Crystal record: WNb2CN2 (P-6m2)

This crystal was modelled from TaNb2CN2 (P-6m2; itself made from NbN by substitution) by replacing Ta by W.

How was it computed?
PBEsol: plane-wave DFT (VASP), gave the structure
MACE-MPA-0: machine-learned potential, relaxed for itself

Computing times, on virtual CPUs of a shared server
Method | k-points | One run
PBEsol (VASP) | 14×14×4 | 52 s on 1 CPU
SCAN (VASP) | 14×14×4 | 3.8 min on 1 CPU
MACE-MPA-0 | n/a | 1.9 s on 1 CPU
One run is the wall time to compute the 6-atom cell from scratch, at fixed geometry with those k-points, plus any analysis of its bands, orbitals and charges, which differs between methods.

The formation energy's elemental references include diamond-cubic C. The plasma energy is the unscreened one, from the bands' slopes on the Fermi surface, which was sampled on a fine grid of its own, and not on the k-mesh. It is not the plasmon's energy, which is shifted by transitions between bands. Among metals that have been measured, Drude fits to optical data mostly come within 10% of such values for simple and noble metals. They are up to about 40% lower for transition metals and their compounds, and lower still for strongly correlated ones. The mean over directions is a root mean square, and can be far from the value in any one direction: here the values in the basal plane and along c differ by a factor of up to 2.8. Spin-orbit coupling can matter with W: in tests on metals with 5d elements, it lowered the plasma energy by 5% typically and 17% at most. The product ρλ of resistivity and mean free path follows from the Fermi surface alone, which was sampled on a fine grid of its own, and not on the k-mesh. It assumes one mean free path λ for all electrons, and gives neither ρ nor λ by itself. The smaller it is, the less resistivity a thin film's or wire's surfaces add. As a guide to real films it is rough: among metals that have been measured, fits to resistivity against thickness match it for some, and are larger for most, at times tenfold. The mean over directions is a harmonic one, and can be far from the value in any one direction: here the values in the basal plane and along c differ by a factor of up to 8.3. Spin-orbit coupling can matter with W: in tests on W and Pt, it raised ρλ by 10 to 25%.

Where are the atoms?
The crystal is hexagonal (P-6m2). Its primitive cell in POSCAR format:
WNb2CN2
1.0
2.9301 0 0
-1.465 2.5375 0
0 0 8.5735
C N Nb W
1 2 2 1
Direct
0 0 0
0 0 0.6559
0 0 0.3441
0.3333 0.6667 0.8343
0.3333 0.6667 0.1657
0.3333 0.6667 0.5

What does the calculation predict?
Formation energy (eV/atom): PBEsol gives −0.777, MACE-MPA-0 gives −0.532
Volume per atom (Å³): PBEsol gives 10.62, MACE-MPA-0 gives 10.74
Drude plasma energy (mean over directions), in eV: PBEsol gives 2.62
Resistivity times mean free path, ρλ (mean over directions), in 10⁻¹⁶ Ω m²: PBEsol gives 24.1

It has no band gap in PBEsol.

What is known of its stability?
At 0 K, MACE-MPA-0 finds no imaginary vibration in a supercell of 24 atoms.